Relaxed structures: Mo2SSe2Te

Hydrostatic pressure was applied to Mo2SSe2Te. The atoms and the lattice relaxed at each pressure.

Mo2SSe2Te (P3m1), at 2 GPa, relaxed in PBE+D3(BJ):
{"group": "P3m1", "cell": {"a": 3.274, "c": 12.559}, "sites": [["Mo", "1b", "1/3", "2/3", 0.2636], ["Mo", "1c", "2/3", "1/3", 0.7387], ["S", "1b", "1/3", "2/3", 0.6187], ["Se", "1b", "1/3", "2/3", 0.8726], ["Se", "1c", "2/3", "1/3", 0.3953], ["Te", "1c", "2/3", "1/3", 0.1111]]}

Mo2SSe2Te (P3m1), at 4 GPa, relaxed in PBE+D3(BJ):
{"group": "P3m1", "cell": {"a": 3.253, "c": 12.379}, "sites": [["Mo", "1b", "1/3", "2/3", 0.2638], ["Mo", "1c", "2/3", "1/3", 0.7385], ["S", "1b", "1/3", "2/3", 0.6166], ["Se", "1b", "1/3", "2/3", 0.8745], ["Se", "1c", "2/3", "1/3", 0.3976], ["Te", "1c", "2/3", "1/3", 0.109]]}

Mo2SSe2Te (P3m1), at 6 GPa, relaxed in PBE+D3(BJ):
{"group": "P3m1", "cell": {"a": 3.234, "c": 12.243}, "sites": [["Mo", "1b", "1/3", "2/3", 0.2639], ["Mo", "1c", "2/3", "1/3", 0.7384], ["S", "1b", "1/3", "2/3", 0.615], ["Se", "1b", "1/3", "2/3", 0.876], ["Se", "1c", "2/3", "1/3", 0.3994], ["Te", "1c", "2/3", "1/3", 0.1073]]}

Mo2SSe2Te (P3m1), at 8 GPa, relaxed in PBE+D3(BJ):
{"group": "P3m1", "cell": {"a": 3.217, "c": 12.134}, "sites": [["Mo", "1b", "1/3", "2/3", 0.2641], ["Mo", "1c", "2/3", "1/3", 0.7383], ["S", "1b", "1/3", "2/3", 0.6136], ["Se", "1b", "1/3", "2/3", 0.8772], ["Se", "1c", "2/3", "1/3", 0.4009], ["Te", "1c", "2/3", "1/3", 0.1059]]}
